Relaxed structures from a DFT study of Nb on Mo's site in MoS2 (P63/mmc)

They can include metastable forms and reference structures, such as a clean host or a free molecule. Learned potentials proposed many of the starting structures, and made any amorphous part.

A periodic cell (Mo17NbS36, charge +1), relaxed in r2SCAN+rVV10:
54
Lattice="9.5196 0 0 4.7598 8.2442 0 0 0 12.4361" pbc="T T T"
S 1.627 0.899 1.543
S 7.902 0.899 1.54
S 9.525 3.706 1.542
S 4.766 0.916 1.557
S 3.175 3.665 1.562
S 6.354 3.667 1.563
S 4.766 6.417 1.564
S 7.942 6.417 1.561
S 11.109 6.418 1.557
Mo 3.181 1.823 3.105
Mo 6.331 1.824 3.103
Nb 9.513 1.827 3.103
Mo 4.756 4.578 3.102
Mo 7.932 4.592 3.103
Mo 11.101 4.592 3.103
Mo 6.356 7.322 3.103
Mo 9.517 7.327 3.104
Mo 12.678 7.32 3.104
S 3.175 3.671 4.644
S 6.351 3.671 4.642
S 4.764 6.419 4.642
S 7.938 6.419 4.647
S 1.624 0.902 4.666
S 4.764 0.92 4.652
S 7.902 0.902 4.666
S 9.523 3.71 4.665
S 11.108 6.421 4.651
S 3.174 1.827 7.776
S 6.347 1.828 7.776
S 9.52 1.829 7.775
S 4.76 4.576 7.776
S 7.933 4.576 7.776
S 11.106 4.577 7.775
S 6.347 7.325 7.776
S 9.52 7.325 7.776
S 12.694 7.325 7.775
Mo 1.592 0.921 9.326
Mo 4.765 0.921 9.326
Mo 7.938 0.921 9.326
Mo 3.178 3.669 9.326
Mo 6.352 3.669 9.326
Mo 9.525 3.669 9.325
Mo 4.765 6.417 9.326
Mo 7.938 6.417 9.326
Mo 11.111 6.417 9.325
S 3.17 1.834 10.876
S 6.345 1.834 10.876
S 9.517 1.834 10.876
S 4.757 4.582 10.875
S 7.931 4.582 10.875
S 11.103 4.583 10.875
S 6.344 7.331 10.876
S 9.518 7.33 10.875
S 12.69 7.331 10.875

A periodic cell (Mo17NbS36, charge -1), relaxed in r2SCAN+rVV10:
54
Lattice="9.5196 0 0 4.7598 8.2442 0 0 0 12.4361" pbc="T T T"
S 1.605 0.893 1.55
S 7.883 0.891 1.548
S 9.507 3.694 1.55
S 4.745 0.908 1.564
S 3.158 3.658 1.576
S 6.335 3.659 1.575
S 4.747 6.409 1.576
S 7.921 6.408 1.572
S 11.089 6.408 1.565
Mo 3.166 1.816 3.124
Mo 6.313 1.818 3.122
Nb 9.495 1.818 3.124
Mo 4.741 4.571 3.123
Mo 7.915 4.58 3.123
Mo 11.087 4.583 3.124
Mo 6.337 7.313 3.123
Mo 9.502 7.319 3.122
Mo 12.663 7.308 3.122
S 1.606 0.891 4.697
S 4.747 0.907 4.681
S 7.884 0.89 4.699
S 3.159 3.658 4.67
S 6.334 3.658 4.67
S 9.507 3.695 4.697
S 4.746 6.408 4.67
S 7.922 6.407 4.673
S 11.09 6.409 4.68
S 3.173 1.833 7.769
S 6.346 1.833 7.768
S 9.52 1.833 7.768
S 4.76 4.58 7.768
S 7.932 4.58 7.769
S 11.106 4.58 7.769
S 6.346 7.328 7.769
S 9.519 7.329 7.769
S 12.693 7.329 7.768
Mo 1.591 0.92 9.323
Mo 4.765 0.92 9.323
Mo 7.938 0.92 9.323
Mo 3.178 3.668 9.323
Mo 6.35 3.668 9.323
Mo 9.524 3.668 9.323
Mo 4.764 6.416 9.323
Mo 7.937 6.416 9.323
Mo 11.111 6.417 9.323
S 3.174 1.831 10.877
S 6.347 1.831 10.877
S 9.52 1.831 10.878
S 4.76 4.58 10.878
S 7.932 4.579 10.877
S 11.107 4.58 10.877
S 6.346 7.328 10.877
S 9.52 7.327 10.877
S 12.693 7.328 10.877

A periodic cell (Mo17NbS36, atomic moments summing to 0.9 μB), relaxed in r2SCAN+rVV10:
54
Lattice="9.5196 0 0 4.7598 8.2442 0 0 0 12.4361" pbc="T T T"
S 1.625 0.901 1.537
S 7.902 0.9 1.536
S 9.524 3.706 1.537
S 4.764 0.918 1.552
S 3.175 3.667 1.56
S 6.352 3.669 1.561
S 4.765 6.418 1.561
S 7.94 6.419 1.558
S 11.108 6.419 1.553
Mo 3.182 1.824 3.104
Mo 6.332 1.825 3.104
Nb 9.514 1.828 3.104
Mo 4.757 4.579 3.104
Mo 7.932 4.591 3.103
Mo 11.102 4.592 3.104
Mo 6.356 7.322 3.104
Mo 9.518 7.328 3.104
Mo 12.679 7.319 3.104
S 3.175 3.668 4.648
S 6.352 3.669 4.646
S 4.764 6.418 4.646
S 1.624 0.901 4.671
S 4.764 0.918 4.657
S 7.902 0.9 4.671
S 9.524 3.707 4.67
S 7.939 6.418 4.65
S 11.108 6.419 4.655
S 3.173 1.83 7.773
S 6.346 1.83 7.773
S 9.52 1.831 7.772
S 4.76 4.579 7.773
S 7.933 4.578 7.773
S 11.106 4.579 7.772
S 6.346 7.327 7.773
S 9.519 7.327 7.773
S 12.693 7.327 7.773
Mo 1.591 0.92 9.325
Mo 4.764 0.92 9.325
Mo 7.938 0.92 9.325
Mo 3.178 3.668 9.325
Mo 6.351 3.668 9.325
Mo 9.524 3.668 9.325
Mo 4.764 6.416 9.325
Mo 7.937 6.417 9.325
Mo 11.111 6.417 9.325
S 3.172 1.833 10.878
S 6.346 1.832 10.878
S 9.519 1.833 10.878
S 4.758 4.581 10.878
S 7.932 4.58 10.878
S 11.104 4.581 10.878
S 6.345 7.329 10.878
S 9.519 7.329 10.878
S 12.691 7.329 10.878

A periodic cell (Mo37NbS76, atomic moments summing to 0.9 μB), relaxed in r2SCAN+rVV10:
114
Lattice="-11.1062 -8.2442 0 1.5866 -13.7404 0 -3.1732 -5.4962 12.4361" pbc="T T T"
S -7.895 -21.09 1.538
S -9.519 -18.278 1.538
S -6.346 -12.823 1.55
S -0.035 -12.845 1.538
S -6.352 -18.325 1.556
S -7.934 -15.556 1.552
S -4.768 -15.578 1.553
S -1.6 -15.582 1.553
S -9.52 -12.812 1.551
S -3.185 -12.831 1.553
S -11.106 -10.068 1.556
S -7.919 -10.083 1.552
S -4.749 -10.08 1.552
S -1.579 -10.078 1.555
S -6.33 -7.336 1.553
S -3.164 -7.329 1.553
S 0 -7.309 1.551
S -4.765 -4.586 1.554
S -1.588 -4.571 1.553
Mo -6.322 -20.159 3.107
Nb -9.517 -20.15 3.106
Mo -7.928 -17.38 3.106
Mo -4.767 -17.409 3.107
Mo -3.185 -14.662 3.106
Mo -0.016 -14.669 3.107
Mo -9.519 -14.637 3.106
Mo -6.347 -14.648 3.106
Mo -11.107 -11.897 3.107
Mo -7.927 -11.908 3.107
Mo -4.763 -11.91 3.107
Mo -1.606 -11.912 3.106
Mo -9.501 -9.173 3.107
Mo -6.332 -9.167 3.107
Mo -3.163 -9.161 3.106
Mo -0.003 -9.133 3.106
Mo -4.748 -6.417 3.107
Mo -1.585 -6.398 3.106
Mo -3.182 -3.668 3.107
S -7.896 -21.089 4.676
S -9.52 -18.276 4.674
S -6.353 -18.323 4.657
S -3.179 -18.326 4.66
S -11.107 -15.553 4.661
S -7.934 -15.555 4.66
S -4.769 -15.577 4.66
S -1.6 -15.581 4.66
S -9.521 -12.812 4.662
S -6.346 -12.823 4.663
S -3.185 -12.831 4.66
S -0.036 -12.844 4.675
S -11.107 -10.068 4.658
S -7.919 -10.082 4.662
S -4.749 -10.079 4.661
S -1.579 -10.077 4.657
S -6.331 -7.335 4.661
S -3.164 -7.329 4.66
S -1.589 -4.571 4.66
S -11.105 -22.9 7.771
S -9.518 -20.152 7.77
S -6.345 -20.152 7.771
S -11.106 -17.404 7.771
S -7.931 -17.404 7.771
S -4.758 -17.404 7.771
S -1.585 -17.404 7.771
S -12.692 -14.656 7.771
S -9.518 -14.656 7.771
S -6.345 -14.656 7.771
S -3.171 -14.656 7.771
S -11.105 -11.908 7.771
S -7.932 -11.908 7.771
S -4.759 -11.908 7.771
S -1.585 -11.908 7.771
S -9.519 -9.16 7.771
S -6.346 -9.16 7.77
S -3.172 -9.16 7.77
S -4.758 -6.412 7.771
Mo -9.519 -23.817 9.327
Mo -11.106 -21.069 9.326
Mo -7.933 -21.069 9.326
Mo -12.693 -18.321 9.327
Mo -9.519 -18.321 9.326
Mo -6.346 -18.321 9.327
Mo -3.173 -18.321 9.327
Mo -11.106 -15.573 9.326
Mo -7.933 -15.573 9.327
Mo -4.759 -15.573 9.326
Mo -1.586 -15.573 9.327
Mo -12.692 -12.825 9.327
Mo -9.52 -12.825 9.327
Mo -6.347 -12.825 9.327
Mo -3.173 -12.825 9.327
Mo -7.933 -10.076 9.326
Mo -4.76 -10.077 9.326
Mo -6.346 -7.328 9.326
Mo -3.173 -7.329 9.326
S -11.105 -22.899 10.883
S -7.932 -22.899 10.883
S -12.692 -20.151 10.883
S -9.519 -20.151 10.882
S -6.345 -20.151 10.882
S -11.106 -17.403 10.882
S -7.932 -17.403 10.882
S -4.758 -17.402 10.882
S -1.586 -17.403 10.884
S -12.693 -14.656 10.882
S -9.519 -14.655 10.882
S -6.345 -14.655 10.883
S -3.172 -14.655 10.882
S -11.105 -11.907 10.883
S -7.933 -11.906 10.883
S -4.759 -11.907 10.882
S -6.346 -9.159 10.882
S -3.173 -9.159 10.882
S -4.759 -6.411 10.882

A periodic cell (Mo37NbS76, charge -1), relaxed in r2SCAN+rVV10:
114
Lattice="-11.1062 -8.2442 0 1.5866 -13.7404 0 -3.1732 -5.4962 12.4361" pbc="T T T"
S -7.914 -21.095 1.545
S -9.534 -18.289 1.545
S -0.05 -12.852 1.545
S -6.363 -18.329 1.569
S -7.946 -15.569 1.563
S -4.779 -15.583 1.564
S -1.611 -15.588 1.563
S -9.535 -12.827 1.565
S -6.362 -12.832 1.562
S -3.199 -12.835 1.563
S -11.122 -10.081 1.568
S -7.94 -10.09 1.563
S -4.771 -10.085 1.565
S -1.6 -10.084 1.568
S -6.35 -7.339 1.563
S -3.183 -7.336 1.564
S -0.017 -7.325 1.563
S -4.778 -4.592 1.564
S -1.604 -4.583 1.564
Nb -9.536 -20.161 3.12
Mo -6.345 -20.164 3.12
Mo -7.944 -17.396 3.12
Mo -4.777 -17.414 3.119
Mo -9.535 -14.658 3.119
Mo -6.362 -14.659 3.119
Mo -3.195 -14.668 3.119
Mo -0.028 -14.677 3.119
Mo -11.123 -11.914 3.119
Mo -7.944 -11.918 3.119
Mo -4.779 -11.918 3.119
Mo -1.619 -11.92 3.119
Mo -9.524 -9.18 3.12
Mo -6.356 -9.171 3.12
Mo -3.186 -9.168 3.12
Mo -0.02 -9.152 3.12
Mo -4.769 -6.424 3.119
Mo -1.601 -6.413 3.119
Mo -3.195 -3.675 3.119
S -7.914 -21.096 4.695
S -9.534 -18.288 4.695
S -6.363 -18.329 4.671
S -3.191 -18.332 4.675
S -11.124 -15.568 4.676
S -7.946 -15.569 4.676
S -4.779 -15.582 4.675
S -1.612 -15.588 4.676
S -0.05 -12.852 4.694
S -9.535 -12.827 4.674
S -6.362 -12.832 4.677
S -3.199 -12.836 4.676
S -11.122 -10.082 4.671
S -7.94 -10.091 4.676
S -4.771 -10.086 4.675
S -1.6 -10.085 4.671
S -6.35 -7.34 4.676
S -3.183 -7.336 4.675
S -1.604 -4.583 4.674
S -11.105 -22.901 7.777
S -9.519 -20.152 7.775
S -6.345 -20.151 7.776
S -11.106 -17.404 7.777
S -7.932 -17.404 7.776
S -4.758 -17.404 7.777
S -1.585 -17.404 7.778
S -12.692 -14.655 7.777
S -9.519 -14.656 7.777
S -6.345 -14.656 7.777
S -3.172 -14.656 7.777
S -11.106 -11.908 7.777
S -7.933 -11.908 7.777
S -4.759 -11.908 7.777
S -1.586 -11.908 7.777
S -9.519 -9.16 7.777
S -6.346 -9.16 7.777
S -3.173 -9.16 7.776
S -4.759 -6.411 7.777
Mo -9.518 -23.816 9.333
Mo -11.105 -21.068 9.332
Mo -7.932 -21.068 9.331
Mo -12.693 -18.32 9.332
Mo -9.519 -18.32 9.331
Mo -6.345 -18.32 9.332
Mo -3.172 -18.32 9.334
Mo -11.106 -15.572 9.333
Mo -7.932 -15.572 9.332
Mo -4.759 -15.572 9.332
Mo -1.586 -15.572 9.334
Mo -12.692 -12.824 9.334
Mo -9.519 -12.824 9.333
Mo -6.346 -12.824 9.333
Mo -3.172 -12.824 9.333
Mo -7.932 -10.075 9.332
Mo -4.759 -10.075 9.332
Mo -6.346 -7.327 9.332
Mo -3.172 -7.328 9.332
S -11.105 -22.9 10.888
S -7.932 -22.899 10.888
S -12.692 -20.152 10.888
S -9.519 -20.152 10.887
S -6.346 -20.152 10.888
S -11.106 -17.404 10.888
S -7.933 -17.404 10.887
S -4.759 -17.403 10.888
S -1.586 -17.404 10.891
S -12.693 -14.657 10.889
S -9.519 -14.656 10.888
S -6.346 -14.656 10.888
S -3.173 -14.656 10.889
S -11.105 -11.908 10.889
S -7.932 -11.908 10.889
S -4.759 -11.908 10.888
S -6.346 -9.16 10.888
S -3.173 -9.16 10.888
S -4.759 -6.412 10.888

A periodic cell (Mo17NbS36, charge +1), relaxed in HSE06:
54
Lattice="9.5196 0 0 4.7598 8.2442 0 0 0 12.4361" pbc="T T T"
S 1.626 0.898 1.562
S 4.764 0.915 1.576
S 7.901 0.898 1.559
S 3.173 3.664 1.581
S 6.352 3.666 1.582
S 9.524 3.704 1.561
S 4.764 6.416 1.583
S 7.94 6.416 1.579
S 11.107 6.417 1.576
Mo 3.181 1.823 3.105
Mo 6.331 1.823 3.103
Nb 9.513 1.827 3.103
Mo 4.755 4.577 3.102
Mo 7.932 4.592 3.103
Mo 11.1 4.592 3.103
Mo 6.356 7.322 3.103
Mo 9.517 7.327 3.104
Mo 12.678 7.32 3.104
S 1.622 0.901 4.647
S 4.763 0.919 4.633
S 7.9 0.901 4.647
S 3.174 3.67 4.625
S 6.349 3.67 4.623
S 9.521 3.709 4.646
S 4.763 6.418 4.623
S 7.937 6.418 4.628
S 11.107 6.42 4.632
S 3.175 1.828 7.795
S 6.349 1.829 7.795
S 9.522 1.83 7.794
S 4.762 4.578 7.795
S 7.935 4.578 7.795
S 11.108 4.578 7.794
S 6.349 7.326 7.795
S 9.521 7.327 7.795
S 12.695 7.327 7.794
Mo 1.592 0.921 9.326
Mo 4.765 0.921 9.326
Mo 7.939 0.921 9.326
Mo 3.178 3.669 9.326
Mo 6.352 3.669 9.326
Mo 9.525 3.669 9.325
Mo 4.765 6.417 9.326
Mo 7.938 6.417 9.326
Mo 11.111 6.417 9.325
S 3.172 1.835 10.857
S 6.346 1.835 10.857
S 9.519 1.836 10.857
S 4.758 4.583 10.856
S 7.933 4.583 10.856
S 11.104 4.584 10.856
S 6.345 7.332 10.857
S 9.519 7.331 10.857
S 12.692 7.332 10.856

A periodic cell (Mo17NbS36, net moment 1 μB), relaxed in HSE06:
54
Lattice="9.5196 0 0 4.7598 8.2442 0 0 0 12.4361" pbc="T T T"
S 1.623 0.9 1.556
S 4.763 0.917 1.571
S 7.9 0.899 1.555
S 3.174 3.666 1.579
S 6.351 3.667 1.58
S 9.523 3.705 1.556
S 4.763 6.417 1.58
S 7.938 6.417 1.576
S 11.106 6.418 1.572
Mo 3.182 1.824 3.104
Mo 6.331 1.825 3.104
Nb 9.514 1.828 3.104
Mo 4.756 4.579 3.104
Mo 7.932 4.591 3.103
Mo 11.102 4.592 3.104
Mo 6.355 7.322 3.104
Mo 9.518 7.328 3.104
Mo 12.679 7.319 3.104
S 4.763 0.917 4.638
S 3.174 3.667 4.628
S 6.35 3.668 4.627
S 4.763 6.417 4.627
S 7.938 6.417 4.631
S 11.107 6.418 4.636
S 1.623 0.9 4.652
S 7.9 0.899 4.652
S 9.522 3.706 4.651
S 3.175 1.831 7.792
S 6.348 1.831 7.792
S 9.521 1.832 7.791
S 4.761 4.58 7.792
S 7.934 4.58 7.792
S 11.107 4.58 7.791
S 6.348 7.328 7.792
S 9.521 7.328 7.792
S 12.694 7.328 7.792
Mo 1.591 0.921 9.325
Mo 4.764 0.92 9.326
Mo 7.938 0.921 9.325
Mo 3.178 3.669 9.325
Mo 6.351 3.669 9.325
Mo 9.524 3.669 9.325
Mo 4.764 6.417 9.325
Mo 7.938 6.417 9.325
Mo 11.111 6.417 9.325
S 3.173 1.834 10.859
S 6.347 1.834 10.859
S 9.52 1.834 10.859
S 4.76 4.582 10.859
S 7.934 4.582 10.859
S 11.106 4.582 10.859
S 6.346 7.33 10.859
S 9.52 7.33 10.859
S 12.693 7.33 10.859

A periodic cell (Mo17NbS36, charge -1), relaxed in HSE06:
54
Lattice="9.5196 0 0 4.7598 8.2442 0 0 0 12.4361" pbc="T T T"
S 1.604 0.892 1.569
S 4.744 0.907 1.583
S 7.882 0.889 1.567
S 3.156 3.656 1.595
S 6.333 3.657 1.594
S 9.506 3.693 1.569
S 4.745 6.407 1.595
S 7.919 6.407 1.591
S 11.088 6.406 1.584
Mo 3.166 1.815 3.124
Mo 6.313 1.818 3.122
Nb 9.495 1.818 3.124
Mo 4.741 4.57 3.123
Mo 7.915 4.58 3.123
Mo 11.087 4.583 3.124
Mo 6.337 7.313 3.123
Mo 9.501 7.319 3.122
Mo 12.663 7.308 3.122
S 1.604 0.89 4.678
S 4.746 0.906 4.662
S 7.883 0.889 4.68
S 3.158 3.657 4.651
S 6.333 3.657 4.651
S 9.505 3.694 4.678
S 4.745 6.406 4.651
S 7.92 6.406 4.654
S 11.089 6.408 4.661
S 3.175 1.834 7.788
S 6.348 1.834 7.787
S 9.521 1.834 7.787
S 4.761 4.582 7.787
S 7.934 4.582 7.788
S 11.107 4.581 7.788
S 6.347 7.329 7.788
S 9.52 7.33 7.788
S 12.695 7.33 7.787
Mo 1.591 0.92 9.323
Mo 4.765 0.92 9.323
Mo 7.938 0.921 9.323
Mo 3.178 3.669 9.323
Mo 6.35 3.668 9.323
Mo 9.524 3.668 9.323
Mo 4.764 6.416 9.323
Mo 7.937 6.416 9.323
Mo 11.111 6.417 9.323
S 3.175 1.833 10.858
S 6.348 1.833 10.858
S 9.521 1.833 10.859
S 4.761 4.581 10.859
S 7.934 4.58 10.858
S 11.108 4.581 10.858
S 6.347 7.329 10.858
S 9.522 7.329 10.858
S 12.694 7.329 10.858

A periodic cell (Mo17NbS36, charge +1), relaxed in DD-RSH-CAM:
54
Lattice="9.5196 0 0 4.7598 8.2442 0 0 0 12.4361" pbc="T T T"
S 1.626 0.898 1.562
S 4.764 0.915 1.576
S 7.901 0.898 1.56
S 3.174 3.664 1.582
S 6.352 3.666 1.582
S 9.524 3.705 1.561
S 4.764 6.416 1.583
S 7.941 6.416 1.58
S 11.107 6.417 1.576
Mo 3.18 1.823 3.105
Mo 6.331 1.823 3.103
Nb 9.513 1.827 3.103
Mo 4.755 4.577 3.102
Mo 7.932 4.591 3.103
Mo 11.1 4.592 3.103
Mo 6.355 7.321 3.103
Mo 9.517 7.327 3.104
Mo 12.678 7.32 3.104
S 1.622 0.901 4.647
S 4.763 0.92 4.633
S 7.9 0.901 4.647
S 3.174 3.67 4.625
S 6.35 3.67 4.623
S 9.521 3.709 4.645
S 4.763 6.418 4.623
S 7.937 6.418 4.627
S 11.107 6.42 4.632
S 3.175 1.828 7.795
S 6.348 1.829 7.795
S 9.522 1.83 7.795
S 4.761 4.577 7.796
S 7.935 4.577 7.795
S 11.108 4.578 7.794
S 6.349 7.326 7.796
S 9.521 7.326 7.795
S 12.695 7.326 7.795
Mo 1.592 0.921 9.326
Mo 4.765 0.921 9.326
Mo 7.939 0.921 9.326
Mo 3.178 3.669 9.326
Mo 6.352 3.669 9.326
Mo 9.525 3.669 9.325
Mo 4.765 6.418 9.326
Mo 7.939 6.417 9.326
Mo 11.112 6.417 9.325
S 3.172 1.835 10.857
S 6.346 1.835 10.857
S 9.519 1.836 10.856
S 4.758 4.583 10.856
S 7.933 4.583 10.856
S 11.104 4.584 10.856
S 6.345 7.332 10.856
S 9.519 7.331 10.856
S 12.691 7.332 10.856

A periodic cell (Mo17NbS36, net moment 1 μB), relaxed in DD-RSH-CAM:
54
Lattice="9.5196 0 0 4.7598 8.2442 0 0 0 12.4361" pbc="T T T"
S 1.623 0.9 1.557
S 4.763 0.917 1.571
S 7.9 0.899 1.556
S 3.174 3.666 1.58
S 6.351 3.668 1.58
S 9.523 3.705 1.556
S 4.763 6.417 1.581
S 7.939 6.417 1.577
S 11.107 6.418 1.572
Mo 3.182 1.824 3.104
Mo 6.331 1.825 3.104
Nb 9.514 1.828 3.104
Mo 4.756 4.578 3.104
Mo 7.932 4.591 3.103
Mo 11.102 4.592 3.104
Mo 6.355 7.322 3.104
Mo 9.518 7.328 3.104
Mo 12.679 7.319 3.104
S 4.763 0.917 4.637
S 3.174 3.667 4.628
S 6.351 3.668 4.627
S 4.763 6.417 4.627
S 7.938 6.417 4.631
S 11.107 6.418 4.636
S 1.623 0.9 4.652
S 7.9 0.899 4.652
S 9.522 3.706 4.651
S 3.175 1.831 7.792
S 6.348 1.831 7.792
S 9.521 1.832 7.792
S 4.761 4.58 7.792
S 7.934 4.579 7.792
S 11.107 4.58 7.792
S 6.348 7.328 7.792
S 9.521 7.328 7.792
S 12.694 7.328 7.792
Mo 1.591 0.921 9.325
Mo 4.765 0.921 9.326
Mo 7.938 0.921 9.325
Mo 3.178 3.669 9.325
Mo 6.351 3.669 9.325
Mo 9.524 3.669 9.325
Mo 4.764 6.417 9.325
Mo 7.938 6.417 9.325
Mo 11.111 6.417 9.325
S 3.173 1.834 10.859
S 6.347 1.833 10.858
S 9.52 1.834 10.859
S 4.76 4.582 10.859
S 7.933 4.581 10.858
S 11.106 4.582 10.858
S 6.346 7.33 10.858
S 9.52 7.33 10.858
S 12.693 7.33 10.858

A periodic cell (Mo17NbS36, charge -1), relaxed in DD-RSH-CAM:
54
Lattice="9.5196 0 0 4.7598 8.2442 0 0 0 12.4361" pbc="T T T"
S 1.604 0.892 1.569
S 4.744 0.907 1.583
S 7.882 0.889 1.567
S 3.156 3.657 1.595
S 6.333 3.658 1.595
S 9.506 3.693 1.569
S 4.745 6.408 1.595
S 7.92 6.407 1.591
S 11.088 6.407 1.585
Mo 3.166 1.815 3.124
Mo 6.313 1.817 3.122
Nb 9.495 1.818 3.124
Mo 4.741 4.57 3.123
Mo 7.915 4.58 3.123
Mo 11.087 4.582 3.124
Mo 6.337 7.312 3.123
Mo 9.501 7.319 3.122
Mo 12.663 7.308 3.122
S 1.605 0.891 4.678
S 4.746 0.906 4.662
S 7.883 0.889 4.68
S 3.158 3.657 4.651
S 6.333 3.657 4.65
S 9.505 3.694 4.677
S 4.745 6.407 4.65
S 7.92 6.406 4.653
S 11.089 6.408 4.66
S 3.174 1.833 7.788
S 6.348 1.834 7.788
S 9.521 1.834 7.787
S 4.761 4.582 7.787
S 7.933 4.582 7.789
S 11.107 4.581 7.788
S 6.347 7.329 7.788
S 9.52 7.329 7.788
S 12.694 7.33 7.788
Mo 1.591 0.92 9.323
Mo 4.765 0.921 9.323
Mo 7.938 0.921 9.323
Mo 3.178 3.669 9.323
Mo 6.35 3.668 9.323
Mo 9.524 3.669 9.323
Mo 4.764 6.416 9.323
Mo 7.937 6.416 9.323
Mo 11.111 6.417 9.323
S 3.175 1.833 10.858
S 6.348 1.832 10.858
S 9.521 1.833 10.858
S 4.761 4.581 10.859
S 7.934 4.58 10.858
S 11.108 4.581 10.858
S 6.347 7.329 10.858
S 9.521 7.329 10.858
S 12.694 7.329 10.858
